Computed properties of BaYPt2 (Amm2)

BaYPt2 was built from CaYPt2 (Amm2) by replacing Ca by Ba.

How was it computed?
Our DFT code relaxed the cell in r2SCAN, with our DFT code's soft PAW datasets, plane waves to 500 eV, Gaussian smearing of 0.1 eV. A copy was also relaxed with PBEsol (our DFT code).

Computing times, on virtual CPUs of a shared AMD EPYC server
Method | k-points | One run
r2SCAN (our DFT code) | 9×11×11 | 2.1 min on 1 CPU
PBEsol (our DFT code) | 9×11×11 | 82 s on 1 CPU
SCAN+rVV10 (VASP) | 9×11×11 | not given
r2SCAN+rVV10 (VASP) | 9×11×11 | not given
HSE06 (our DFT code) | 7×9×9 | 80 s on 6 CPUs
One run is the wall time to compute the 4-atom cell from scratch, at fixed geometry with those k-points, plus any analysis of its bands, orbitals and charges, which differs between methods.

The plasma energy is the unscreened one, from the bands' slopes on the Fermi surface, which was sampled on a fine grid of its own, and not on the k-mesh. It is not the plasmon's energy, which is shifted by transitions between bands. Among metals that have been measured, Drude fits to optical data mostly come within 10% of such values for simple and noble metals. They are up to about 40% lower for transition metals and their compounds, and lower still for strongly correlated ones. The mean over directions is a root mean square. Spin-orbit coupling can matter with Pt: in tests on metals with 5d elements, it lowered the plasma energy by 5% typically and 17% at most. The product ρλ of resistivity and mean free path follows from the Fermi surface alone, which was sampled on a fine grid of its own, and not on the k-mesh. It assumes one mean free path λ for all electrons, and gives neither ρ nor λ by itself. The smaller it is, the less resistivity a thin film's or wire's surfaces add. As a guide to real films it is rough: among metals that have been measured, fits to resistivity against thickness match it for some, and are larger for most, at times tenfold. The mean over directions is a harmonic one. Spin-orbit coupling can matter with Pt: in tests on W and Pt, it raised ρλ by 10 to 25%.

Where are the atoms?
The crystal is orthorhombic (Amm2). Its primitive cell in POSCAR format:
BaYPt2
1.0
4.3866 0 0
0 1.9871 6.0908
0 -1.9871 6.0908
Ba Y Pt
1 1 2
Direct
0 0.0077 0.0077
0.5 0.7401 0.7401
0 0.2698 0.2698
0.5 0.4155 0.4155

What does the calculation predict?
Property | Method and value
Formation energy (eV/atom) | r2SCAN gives −0.961, PBEsol gives −0.819
Volume per atom (Å³) | r2SCAN gives 26.55, PBEsol gives 25.04
Drude plasma energy (mean over directions), in eV | r2SCAN gives 3.63, PBEsol gives 3.91
Resistivity times mean free path, ρλ (mean over directions), in 10⁻¹⁶ Ω m² | r2SCAN gives 21.7, PBEsol gives 18.7

It has no band gap in r2SCAN. It has none in HSE06 either.

What is known of its stability?
At 0 K, PBEsol finds an imaginary vibration in a supercell of 192 atoms, which may only come from too few k-points.